Relaxed structures: Lu2Si2O7

In Lu2Si2O7, one Si atom in 6 was replaced by Sn or Te. All runs used one cell of 33 atoms, in which the atoms and the lattice relaxed.

Lu2Si2O7 (C2/m), relaxed in LC-ωPBE:
{"group": "C2/m", "cell": {"a": 6.764, "b": 8.861, "c": 4.724, "beta": 102.04}, "sites": [["Lu", "4g", 0, 0.3078, 0], ["O", "2c", 0, 0, 0.5], ["O", "4i", 0.1162, 0.5, 0.2855], ["O", "8j", 0.2358, 0.1508, 0.2197], ["Si", "4i", 0.2198, 0, 0.411]]}

Sn substituting for Si in Lu2Si2O7 (C2/m), 1 in 6, relaxed in HSE06:
33
Lattice="5.7595 0 4.7315 4.3732 -4.481 -4.7715 4.3732 4.481 -4.7715" pbc="T T T"
Sn 10.091 0 -7.628
O 8.241 0 -7.039
Si 6.669 0 -6.732
O 6.338 -1.343 -5.873
O 10.764 0 -5.853
O 6.338 1.343 -5.873
Lu 7.763 -2.691 -4.904
Lu 7.763 2.691 -4.904
O 5.838 -2.862 -3.867
O 5.838 2.862 -3.867
O 9.1 -1.349 -3.749
O 9.1 1.349 -3.749
O 4.84 0 -3.387
O 11.632 0 -3.406
Si 8.801 0 -2.865
O 7.238 0 -2.449
Si 5.683 0 -1.991
O 2.787 0 -1.357
O 9.597 0 -1.443
O 8.793 -3.135 -1.056
O 5.411 -1.338 -1.068
O 5.411 1.338 -1.068
O 8.793 3.135 -1.056
Lu 10.106 -1.656 -0.079
Lu 10.106 1.656 -0.079
Lu 6.765 -2.745 0.094
Lu 6.765 2.745 0.094
O 8.135 -1.332 1.05
O 8.135 1.332 1.05
O 3.673 0 1.441
Si 7.788 0 1.931
O 6.168 0 2.216
Si 4.634 0 2.808

Sn substituting for Si in Lu2Si2O7 (C2/m), 1 in 6, relaxed in PBEsol:
33
Lattice="5.7408 0 4.7316 4.357 -4.4541 -4.7692 4.357 4.4541 -4.7692" pbc="T T T"
Sn 10.064 0 -7.624
O 8.219 0 -6.99
Si 6.63 0 -6.728
O 6.296 -1.354 -5.871
O 6.296 1.354 -5.871
O 10.753 0 -5.843
Lu 7.735 -2.666 -4.905
Lu 7.735 2.666 -4.905
O 5.824 -2.816 -3.856
O 5.824 2.816 -3.856
O 9.08 -1.358 -3.752
O 9.08 1.358 -3.752
O 4.8 0 -3.394
O 11.583 0 -3.416
Si 8.784 0 -2.866
O 7.212 0 -2.457
Si 5.652 0 -1.995
O 9.58 0 -1.434
O 2.793 0 -1.341
O 8.752 -3.098 -1.052
O 5.387 -1.344 -1.064
O 5.387 1.344 -1.064
O 8.752 3.098 -1.052
Lu 10.065 -1.65 -0.077
Lu 10.065 1.65 -0.077
Lu 6.74 -2.718 0.091
Lu 6.74 2.718 0.091
O 8.119 -1.34 1.051
O 8.119 1.34 1.051
O 3.652 0 1.419
Si 7.774 0 1.937
O 6.146 0 2.212
Si 4.604 0 2.806

Sn substituting for Si in Lu2Si2O7 (C2/m), 1 in 6, relaxed in r2SCAN:
33
Lattice="5.7569 0 4.7305 4.3673 -4.4586 -4.7657 4.3673 4.4586 -4.7657" pbc="T T T"
Sn 10.089 0 -7.615
O 8.235 0 -7.015
Si 6.659 0 -6.729
O 6.321 -1.344 -5.872
O 6.321 1.344 -5.872
O 10.753 0 -5.832
Lu 7.755 -2.669 -4.9
Lu 7.755 2.669 -4.9
O 5.838 -2.828 -3.851
O 5.838 2.828 -3.851
O 9.096 -1.35 -3.738
O 9.096 1.35 -3.738
O 4.828 0 -3.386
O 11.623 0 -3.405
Si 8.795 0 -2.855
O 7.229 0 -2.448
Si 5.674 0 -1.993
O 9.59 0 -1.433
O 2.783 0 -1.345
O 8.78 -3.112 -1.056
O 5.403 -1.337 -1.066
O 5.403 1.337 -1.066
O 8.78 3.112 -1.056
Lu 10.095 -1.652 -0.074
Lu 10.095 1.652 -0.074
Lu 6.758 -2.722 0.098
Lu 6.758 2.722 0.098
O 8.138 -1.333 1.057
O 8.138 1.333 1.057
O 3.666 0 1.433
Si 7.786 0 1.938
O 6.163 0 2.207
Si 4.629 0 2.8

Sn substituting for Si in Lu2Si2O7 (C2/m), 1 in 6, relaxed in LC-ωPBE:
33
Lattice="5.7653 0 4.7269 4.3687 -4.4737 -4.756 4.3687 4.4737 -4.756" pbc="T T T"
Sn 10.077 0 -7.596
O 8.23 0 -7.022
Si 6.659 0 -6.712
O 6.33 -1.342 -5.854
O 6.33 1.342 -5.854
O 10.758 0 -5.835
Lu 7.76 -2.687 -4.88
Lu 7.76 2.687 -4.88
O 5.835 -2.862 -3.842
O 5.835 2.862 -3.842
O 9.102 -1.348 -3.729
O 9.102 1.348 -3.729
O 4.837 0 -3.375
O 11.628 0 -3.388
Si 8.804 0 -2.847
O 7.237 0 -2.437
Si 5.681 0 -1.984
O 9.596 0 -1.427
O 2.785 0 -1.347
O 5.409 -1.335 -1.061
O 5.409 1.335 -1.061
O 8.789 -3.129 -1.049
O 8.789 3.129 -1.049
Lu 10.11 -1.658 -0.067
Lu 10.11 1.658 -0.067
Lu 6.768 -2.736 0.098
Lu 6.768 2.736 0.098
O 8.142 -1.331 1.059
O 8.142 1.331 1.059
O 3.677 0 1.436
Si 7.794 0 1.938
O 6.173 0 2.217
Si 4.634 0 2.801

Te substituting for Si in Lu2Si2O7 (C2/m), 1 in 6, relaxed in HSE06:
33
Lattice="5.7299 0 4.5187 4.4965 -4.4743 -4.7385 4.4965 4.4743 -4.7385" pbc="T T T"
Te 9.738 0 -7.782
Si 6.741 0 -6.548
O 8.356 0 -6.282
O 10.873 0 -6.274
O 6.34 -1.409 -5.84
O 6.34 1.409 -5.84
Lu 7.956 -2.713 -4.885
Lu 7.956 2.713 -4.885
O 9.344 -1.344 -3.829
O 9.344 1.344 -3.829
O 6.069 -2.866 -3.711
O 6.069 2.866 -3.711
O 11.993 0 -3.586
O 4.929 0 -3.426
Si 8.947 0 -2.991
O 7.362 0 -2.609
Si 5.814 0 -2.064
O 9.703 0 -1.553
O 2.927 0 -1.394
O 8.865 -3.144 -1.231
O 5.519 -1.334 -1.16
O 5.519 1.334 -1.16
O 8.865 3.144 -1.231
Lu 10.188 -1.678 -0.254
Lu 10.188 1.678 -0.254
Lu 6.848 -2.775 -0.156
Lu 6.848 2.775 -0.156
O 8.154 -1.332 0.83
O 8.154 1.332 0.83
O 3.919 0 1.165
Si 7.832 0 1.724
O 6.272 0 2.203
Si 4.683 0 2.597

Te substituting for Si in Lu2Si2O7 (C2/m), 1 in 6, relaxed in PBEsol:
33
Lattice="5.6995 0 4.5174 4.4726 -4.4522 -4.7369 4.4726 4.4522 -4.7369" pbc="T T T"
Te 9.688 0 -7.773
Si 6.69 0 -6.55
O 8.316 0 -6.253
O 10.849 0 -6.259
O 6.302 -1.427 -5.849
O 6.302 1.427 -5.849
Lu 7.911 -2.693 -4.887
Lu 7.911 2.693 -4.887
O 9.308 -1.354 -3.831
O 9.308 1.354 -3.831
O 6.042 -2.811 -3.7
O 6.042 2.811 -3.7
O 11.928 0 -3.602
O 4.884 0 -3.433
Si 8.913 0 -2.991
O 7.324 0 -2.603
Si 5.769 0 -2.061
O 9.683 0 -1.55
O 2.925 0 -1.385
O 8.81 -3.115 -1.224
O 5.475 -1.34 -1.151
O 5.475 1.34 -1.151
O 8.81 3.115 -1.224
Lu 10.131 -1.675 -0.252
Lu 10.131 1.675 -0.252
Lu 6.811 -2.758 -0.158
Lu 6.811 2.758 -0.158
O 8.123 -1.339 0.82
O 8.123 1.339 0.82
O 3.87 0 1.152
Si 7.801 0 1.72
O 6.233 0 2.193
Si 4.639 0 2.593

Te substituting for Si in Lu2Si2O7 (C2/m), 1 in 6, relaxed in r2SCAN:
33
Lattice="5.7288 0 4.5221 4.4877 -4.4454 -4.732 4.4877 4.4454 -4.732" pbc="T T T"
Te 9.723 0 -7.762
Si 6.722 0 -6.543
O 8.338 0 -6.248
O 10.864 0 -6.249
O 6.318 -1.413 -5.842
O 6.318 1.413 -5.842
Lu 7.946 -2.684 -4.881
Lu 7.946 2.684 -4.881
O 9.344 -1.344 -3.812
O 9.344 1.344 -3.812
O 6.071 -2.827 -3.692
O 6.071 2.827 -3.692
O 11.989 0 -3.582
O 4.916 0 -3.425
Si 8.942 0 -2.974
O 7.352 0 -2.609
Si 5.803 0 -2.065
O 9.689 0 -1.532
O 2.924 0 -1.384
O 8.846 -3.115 -1.231
O 5.506 -1.332 -1.157
O 5.506 1.332 -1.157
O 8.846 3.115 -1.231
Lu 6.843 -2.752 -0.15
Lu 10.174 -1.678 -0.241
Lu 10.174 1.678 -0.241
Lu 6.843 2.752 -0.15
O 8.156 -1.331 0.841
O 8.156 1.331 0.841
O 3.911 0 1.155
Si 7.829 0 1.737
O 6.265 0 2.204
Si 4.673 0 2.589

Te substituting for Si in Lu2Si2O7 (C2/m), 1 in 6, relaxed in LC-ωPBE:
33
Lattice="5.7342 0 4.517 4.4895 -4.4608 -4.7235 4.4895 4.4608 -4.7235" pbc="T T T"
Te 9.722 0 -7.753
Si 6.735 0 -6.526
O 8.348 0 -6.251
O 10.849 0 -6.252
O 6.33 -1.408 -5.821
O 6.33 1.408 -5.821
Lu 7.949 -2.698 -4.867
Lu 7.949 2.698 -4.867
O 9.345 -1.343 -3.802
O 9.345 1.343 -3.802
O 6.062 -2.873 -3.688
O 6.062 2.873 -3.688
O 11.995 0 -3.565
O 4.925 0 -3.417
Si 8.946 0 -2.968
O 7.357 0 -2.598
Si 5.807 0 -2.058
O 9.695 0 -1.53
O 2.926 0 -1.385
O 8.853 -3.132 -1.227
O 5.511 -1.333 -1.156
O 5.511 1.333 -1.156
O 8.853 3.132 -1.227
Lu 6.847 -2.767 -0.151
Lu 10.183 -1.682 -0.239
Lu 10.183 1.682 -0.239
Lu 6.847 2.767 -0.151
O 8.16 -1.331 0.841
O 8.16 1.331 0.841
O 3.924 0 1.16
Si 7.837 0 1.734
O 6.275 0 2.209
Si 4.682 0 2.591
